Ta5V3N8 (Fmm2)

The starting structure is that of TaN (P-6m2), with 3/8 of the Ta replaced by V in one ordered arrangement.

Method
r2SCAN: meta-GGA DFT (VASP), gave the structure
PBE: plane-wave DFT (VASP), relaxed for itself
MACE-MPA-0: machine-learned potential, relaxed for itself

Computing times, on virtual CPUs of a shared server
Method | k-points | One run
r2SCAN (VASP) | 7×7×7 | not given
r2SCAN (GPAW) | 7×7×7 | 51 min on 8 CPUs
PBE (VASP) | 7×7×7 | not given
MACE-MPA-0 | n/a | under 1 s on 1 CPU
One run is the wall time to compute the 16-atom cell from scratch, at fixed geometry with those k-points, plus any analysis of its bands, orbitals and charges, which differs between methods.

The density of states is a broadened average over interpolated bands, and can be 20% or more from the value at the Fermi level itself. The k-mesh alone can make changes of about 3% in the density of states, so its trend here is hardly resolved.

Structure
The crystal is orthorhombic (Fmm2). Its primitive cell in fractional coordinates:
a, b, c = 7.609, 5.706, 6.411 Å; α, β, γ = 77.56°, 47.08°, 55.36°
N 0.9581 0.4615 0.0419
N 0.3302 0.5819 0.9225
N 0.7113 0.7113 0.7887
N 0.0775 0.8346 0.6698
N 0.4615 0.9581 0.5385
N 0.8346 0.0775 0.4181
N 0.2113 0.2113 0.2887
N 0.5819 0.3302 0.1654
V 0.1244 0.6267 0.3733
V 0.8763 0.8763 0.1237
V 0.6267 0.1244 0.8756
Ta 0.9957 0.2486 0.7514
Ta 0.3763 0.3763 0.6237
Ta 0.7516 0.5005 0.4995
Ta 0.5005 0.7516 0.2484
Ta 0.2486 0.9957 0.0043

Stability
At 0 K, MACE-MPA-0 finds no imaginary vibration in a supercell of 64 atoms.

Properties
Method | Formation energy (eV/atom) | Volume per atom (Å³) | Bulk modulus (GPa) | Density of states within 0.4 eV of E_F (states/eV per atom)
r2SCAN | −1.321 | 10.05 | n/a | 0.09
PBE | −1.123 | 10.16 | n/a | 0.13
MACE-MPA-0 | −0.980 | 10.19 | 318 | n/a

It has no band gap in r2SCAN, and the states at the Fermi level are mainly V d and Ta d.